Crystal record: NaMg5 (P6/mmm)

This crystal was derived from SrMg5 (P6/mmm) by replacing Sr by Na.

We optimised the atoms and lattice with plane-wave PBEsol in our DFT code, keeping the symmetry. For comparison we relaxed it with the machine-learned potential SevenNet-l3i5 and r2SCAN (our DFT code).

Computing times, on virtual CPUs of a shared Intel Xeon server
Method | k-points | One run
PBEsol (our DFT code) | 7×7×8 | 99 s on 1 CPU
r2SCAN (our DFT code) | 7×7×8 | 65 s on 1 CPU
HSE06 (our DFT code) | 6×6×7 | 1.7 min on 4 CPUs
SevenNet-l3i5 | n/a | under 1 s on 1 CPU
One run is the wall time to compute the 6-atom cell from scratch, at fixed geometry with those k-points, plus any analysis of its bands, orbitals and charges, which differs between methods.

A machine-learned potential finds that this structure, once disturbed, distorts and gains at least 42 meV per atom. The density of states is a broadened average over interpolated bands, and can be 20% or more from the value at the Fermi level itself.

data_NaMg5
_symmetry_space_group_name_H-M 'P6/mmm'
_symmetry_Int_Tables_number 191
_cell_length_a 6.032
_cell_length_b 6.032
_cell_length_c 5.068
_cell_angle_alpha 90
_cell_angle_beta 90
_cell_angle_gamma 120
loop_
_atom_site_label
_atom_site_fract_x
_atom_site_fract_y
_atom_site_fract_z
Mg1 0.3333 0.6667 0
Mg2 0 0.5 0.5
Na1 0 0 0

Property | Method and value
Formation energy (eV/atom) | PBEsol gives 0.113, SevenNet-l3i5 gives 0.094, r2SCAN gives 0.113
Volume per atom (Å³) | PBEsol gives 26.61, SevenNet-l3i5 gives 27.33, r2SCAN gives 26.91
Bulk modulus (GPa) | PBEsol gives 26, SevenNet-l3i5 gives 25, r2SCAN gives 27
Density of states at E_F (states/eV per atom) | PBEsol gives 0.40, r2SCAN gives 0.36
Shear modulus (GPa) | PBEsol gives 18, SevenNet-l3i5 gives 13, r2SCAN gives 21
Debye temperature from elasticity (K) | PBEsol gives 383, SevenNet-l3i5 gives 322, r2SCAN gives 414

It has no band gap in PBEsol, and the states at the Fermi level are mainly Mg p and Mg s. It has none in HSE06 either.

At 0 K, PBEsol finds it unstable, with imaginary vibration at the zone centre (down to 70i cm⁻¹), though local-orbital BLYP in the program SIESTA finds no imaginary vibration at the zone centre. In PBEsol it is unstable against its elements.